Relaxed structures: In2O3

In In2O3, one O atom in 24 (site 1 of 2) was replaced by N, F or Cl. All runs used one cell of 40 atoms, in which the atoms and the lattice relaxed.

In2O3 (Pbcn), relaxed in r2SCAN:
{"group": "Pbcn", "cell": {"a": 7.974, "b": 5.516, "c": 5.611}, "sites": [["In", "8d", 0.1146, 0.2475, 0.5288], ["O", "4c", 0, 0.0427, 0.25], ["O", "8d", 0.1508, 0.3903, 0.8955]]}

In2O3 (Pbcn), relaxed in LDA:
{"group": "Pbcn", "cell": {"a": 7.89, "b": 5.47, "c": 5.553}, "sites": [["In", "8d", 0.1151, 0.2477, 0.5285], ["O", "4c", 0, 0.042, 0.25], ["O", "8d", 0.1502, 0.3898, 0.8955]]}

N substituting for O (site 1 of 2) in In2O3 (Pbcn), 1 in 24, spin-polarized, relaxed in r2SCAN:
40
Lattice="0.0048 5.5141 5.6083 0.004 -5.5235 5.6175 8.0084 0.0005 0.0063" pbc="T T T"
O 7.995 0.288 1.449
O 1.211 -2.146 2.211
O 2.817 0.582 2.21
In 4.893 1.363 2.626
In 7.093 -1.358 2.662
In 3.093 -1.419 2.971
In 0.998 1.355 3
O 5.204 -0.643 3.394
N 6.7 2.179 3.448
O 4.005 -3.008 4.207
O 0.038 -0.238 4.199
O 3.991 2.527 4.211
O 1.217 -3.365 5.022
O 2.803 -0.605 5.022
O 1.232 2.144 5.043
O 2.789 4.906 5.026
In 4.927 4.121 5.449
In 7.092 -4.146 5.463
In 4.922 -1.404 5.453
In 7.095 1.349 5.468
In 3.087 -4.134 5.76
In 0.935 -1.375 5.775
In 3.104 1.388 5.788
In 0.913 4.152 5.77
O 5.209 -4.919 6.179
O 6.814 -2.139 6.168
O 5.216 0.589 6.218
O 6.815 3.378 6.211
O 3.983 -2.532 7.002
O 0.01 0.222 7.018
O 4.023 2.983 7.013
O 1.222 -2.175 7.841
O 2.795 0.603 7.839
In 7.1 -1.366 8.255
In 4.94 1.387 8.262
In 3.1 -1.394 8.58
In 0.921 1.366 8.579
O 5.211 -0.607 9.009
O 6.817 2.147 8.999
O 8.013 -0.23 9.839

N substituting for O (site 1 of 2) in In2O3 (Pbcn), 1 in 24, spin-polarized, relaxed in LDA:
40
Lattice="0.0118 5.4741 5.5555 0.0035 -5.4791 5.5604 7.9035 0.006 0.0109" pbc="T T T"
O 7.888 0.273 1.427
O 1.189 -2.128 2.189
O 2.772 0.599 2.203
In 6.998 -1.347 2.644
In 4.86 1.36 2.604
In 3.043 -1.393 2.942
In 0.95 1.362 2.959
O 5.129 -0.635 3.361
N 6.659 2.15 3.407
O 3.945 -2.974 4.17
O 0.038 -0.237 4.159
O 3.969 2.515 4.176
O 1.192 -3.341 4.973
O 2.775 -0.601 4.979
O 1.224 2.128 4.99
O 2.767 4.867 4.982
In 6.994 -4.105 5.409
In 4.861 -1.388 5.404
In 6.993 1.35 5.415
In 4.877 4.098 5.406
In 3.04 -4.099 5.712
In 0.927 -1.361 5.718
In 3.069 1.378 5.729
In 0.912 4.116 5.71
O 5.134 -4.872 6.119
O 6.731 -2.114 6.112
O 5.143 0.589 6.164
O 6.738 3.361 6.161
O 3.941 -2.514 6.94
O 3.972 2.965 6.949
O 7.908 0.227 6.959
O 1.213 -2.14 7.758
O 2.768 0.605 7.763
In 7.003 -1.357 8.186
In 4.877 1.385 8.189
In 3.067 -1.377 8.496
In 0.918 1.357 8.492
O 5.143 -0.593 8.928
O 6.735 2.135 8.917
O 7.915 -0.216 9.745

F substituting for O (site 1 of 2) in In2O3 (Pbcn), 1 in 24, relaxed in r2SCAN:
40
Lattice="0.013 5.5164 5.6158 0.0047 -5.5566 5.6555 8.0269 0.006 0.0126" pbc="T T T"
O 7.999 0.272 1.462
O 1.203 -2.148 2.243
O 2.804 0.541 2.173
In 4.812 1.334 2.614
In 7.101 -1.366 2.676
In 3.105 -1.444 2.984
In 1.018 1.318 2.994
O 5.225 -0.604 3.414
F 6.757 2.182 3.401
O 4.029 -3.01 4.236
O 4.03 2.489 4.204
O 8 -0.189 4.256
O 2.807 -0.61 5.038
O 1.204 2.146 5.033
O 2.817 4.893 5.018
O 1.216 -3.386 5.07
In 7.108 -4.167 5.512
In 4.935 -1.413 5.494
In 4.945 4.114 5.455
In 7.161 1.337 5.588
In 3.098 -4.168 5.765
In 0.943 -1.393 5.79
In 3.105 1.385 5.809
In 0.93 4.164 5.79
O 5.223 -4.944 6.233
O 5.266 0.579 6.245
O 6.84 3.358 6.185
O 6.821 -2.159 6.27
O 3.978 -2.567 7.045
O 4.041 2.97 7.026
O 0.102 0.214 7.064
O 1.164 -2.22 7.912
O 2.838 0.586 7.881
In 7.145 -1.294 8.273
In 4.956 1.358 8.301
In 3.083 -1.43 8.62
In 0.966 1.371 8.641
O 5.255 -0.669 9.043
O 6.843 2.137 9.039
O 0.022 -0.252 9.88

F substituting for O (site 1 of 2) in In2O3 (Pbcn), 1 in 24, relaxed in LDA:
40
Lattice="0.012 5.4692 5.5578 0.0048 -5.5087 5.5967 7.9377 0.0052 0.012" pbc="T T T"
O 7.909 0.265 1.446
O 2.775 0.537 2.148
O 1.185 -2.127 2.219
In 7.018 -1.357 2.649
In 4.764 1.324 2.591
In 3.067 -1.43 2.951
In 1.007 1.309 2.96
O 5.162 -0.602 3.378
F 6.687 2.16 3.369
O 3.986 -2.981 4.193
O 7.911 -0.185 4.21
O 3.983 2.473 4.161
O 1.198 -3.361 5.019
O 2.781 -0.609 4.987
O 1.186 2.127 4.98
O 2.79 4.848 4.967
In 4.883 -1.4 5.438
In 4.893 4.08 5.401
In 7.025 -4.131 5.456
In 7.078 1.327 5.529
In 3.061 -4.134 5.704
In 0.935 -1.382 5.728
In 3.066 1.372 5.746
In 0.923 4.129 5.73
O 6.767 3.333 6.123
O 5.162 -4.898 6.167
O 6.75 -2.138 6.203
O 5.2 0.578 6.178
O 3.935 -2.548 6.973
O 0.102 0.209 6.99
O 3.997 2.939 6.953
O 1.146 -2.198 7.829
O 2.811 0.583 7.8
In 7.06 -1.285 8.188
In 4.904 1.344 8.217
In 3.044 -1.417 8.529
In 0.959 1.36 8.549
O 5.189 -0.667 8.949
O 6.771 2.115 8.945
O 0.021 -0.246 9.778

Cl substituting for O (site 1 of 2) in In2O3 (Pbcn), 1 in 24, relaxed in r2SCAN:
40
Lattice="0.0301 5.5163 5.6019 0.0125 -5.6123 5.6964 8.1422 0.0127 0.0303" pbc="T T T"
O 8.137 0.268 1.477
O 2.796 0.446 2.118
O 1.228 -2.182 2.264
In 4.701 1.236 2.59
In 7.221 -1.37 2.735
In 3.139 -1.511 3.009
In 1.104 1.309 2.998
O 5.28 -0.658 3.424
Cl 6.805 2.196 3.408
O 3.992 2.46 4.194
O 4.09 -3.037 4.262
O 0.042 -0.238 4.278
O 2.853 4.888 4.994
O 1.262 -3.439 5.117
O 2.888 -0.625 5.066
O 1.229 2.139 5.063
In 5.022 4.089 5.446
In 5.017 -1.441 5.523
In 7.204 -4.202 5.591
In 7.347 1.317 5.735
In 3.161 -4.23 5.75
In 1.014 -1.449 5.811
In 3.128 1.378 5.844
In 0.945 4.18 5.779
O 5.287 -5.014 6.257
O 6.949 -2.147 6.274
O 5.437 0.528 6.319
O 6.943 3.366 6.251
O 4.116 2.941 7.016
O 4.03 -2.638 7.057
O 0.249 0.2 7.093
O 1.237 -2.258 7.924
O 2.92 0.574 7.917
In 7.238 -1.141 8.241
In 5.045 1.347 8.325
In 3.142 -1.467 8.632
In 1.036 1.36 8.701
O 5.32 -0.683 9.085
O 6.968 2.1 9.066
O 8.174 -0.26 9.937

Cl substituting for O (site 1 of 2) in In2O3 (Pbcn), 1 in 24, relaxed in LDA:
40
Lattice="0.0327 5.47 5.5445 0.0104 -5.5642 5.6372 8.0434 0.0162 0.0307" pbc="T T T"
O 8.035 0.268 1.467
O 2.761 0.441 2.086
O 1.206 -2.156 2.241
In 4.649 1.229 2.563
In 7.128 -1.353 2.709
In 3.099 -1.495 2.974
In 1.094 1.301 2.969
O 5.21 -0.654 3.39
Cl 6.727 2.177 3.378
O 3.946 2.448 4.149
O 4.039 -3.006 4.219
O 0.04 -0.229 4.235
O 2.829 4.841 4.945
O 2.858 -0.623 5.013
O 1.215 2.117 5.014
O 1.236 -3.413 5.071
In 4.968 4.057 5.388
In 7.114 -4.159 5.537
In 4.957 -1.428 5.469
In 3.117 -4.197 5.688
In 1.004 -1.435 5.746
In 7.251 1.31 5.679
In 0.94 4.143 5.721
In 3.098 1.364 5.783
O 5.219 -4.965 6.187
O 6.868 -2.121 6.208
O 5.352 0.533 6.245
O 6.866 3.345 6.185
O 4.075 2.914 6.946
O 3.975 -2.617 6.983
O 0.252 0.197 7.019
O 1.209 -2.232 7.845
O 2.889 0.575 7.838
In 7.159 -1.137 8.163
In 4.993 1.335 8.244
In 3.099 -1.45 8.54
In 1.027 1.355 8.61
O 5.253 -0.681 8.988
O 6.892 2.086 8.975
O 0.038 -0.263 9.808
